Relaxed structures: GaAl2AsSb2

In GaAl2AsSb2, every Al atom was replaced by B or In. Each began in the structure of GaAl2AsSb2, and the atoms and the lattice relaxed within its symmetry.

GaB2AsSb2 (Imm2), relaxed in r2SCAN (VASP):
{"group": "Imm2", "cell": {"a": 3.805, "b": 11.333, "c": 5.453}, "sites": [["As", "2b", 0, 0.5, 0.2014], ["B", "4d", 0, 0.3392, 0.0129], ["Ga", "2a", 0, 0, 0.9742], ["Sb", "4d", 0, 0.1801, 0.2743]]}
